AgGaSSe (C2/m)

AgGaSSe was derived from InGaSSe (C2/m; itself made from InSe by substitution) by replacing In by Ag.

We optimised the atoms and lattice with plane-wave r2SCAN+rVV10 in our DFT code, keeping the symmetry. For comparison we relaxed it with rVV10 (our DFT code).

Computing times, on virtual CPUs of a shared AMD EPYC server
Method | k-points | One run
r2SCAN+rVV10 (our DFT code) | 10×10×4 | 78 s on 2 CPUs
rVV10 (our DFT code) | 10×10×4 | 78 s on 1 CPU
r2SCAN (our DFT code) | 10×10×4 | 92 s on 1 CPU
SCAN+rVV10 (VASP) | 10×10×4 | not given
HSE06 (our DFT code) | 6×6×2 | 94 s on 2 CPUs
One run is the wall time to compute the 8-atom cell from scratch, at fixed geometry with those k-points, plus any analysis of its bands, orbitals and charges, which differs between methods.

An atom moved by 1.0 Å as the cell relaxed, so its bonds may not be those that it was built with. The cell's proportions changed by 68% as it relaxed. A machine-learned potential finds that this structure, once disturbed, distorts and gains at least 74 meV per atom. The formation energy's elemental references include the S8 molecule. The density of states is a broadened average over interpolated bands, and can be 20% or more from the value at the Fermi level itself.

Monoclinic, C2/m (No. 12), with a = 9.083 Å, b = 3.481 Å, c = 12.120 Å, β = 104.1°
S 4i (0.765, 0, 0.1326)
Ga 4i (0.132, 0, 0.0328)
Se 4i (0.563, 0, 0.3611)
Ag 4i (0.297, 0, 0.4138)

At 0 K, r2SCAN+rVV10 finds no imaginary vibration at the zone centre.

Property | Method and value
Formation energy (eV/atom) | r2SCAN+rVV10 gives −0.241, rVV10 gives −0.196
Volume per atom (Å³) | r2SCAN+rVV10 gives 23.23, rVV10 gives 24.16
Bulk modulus (GPa) | rVV10 gives 26
Density of states at E_F (states/eV per atom) | r2SCAN+rVV10 gives 0.60, rVV10 gives 0.66
Shear modulus (GPa) | rVV10 gives 7
Highest phonon at Γ (cm⁻¹) | r2SCAN+rVV10 gives 389, rVV10 gives 363

It has no band gap in r2SCAN+rVV10, and the states at the Fermi level are mainly Se p. Local-orbital LDA in the program SIESTA disagrees on the volume per atom, giving 21.53 Å³.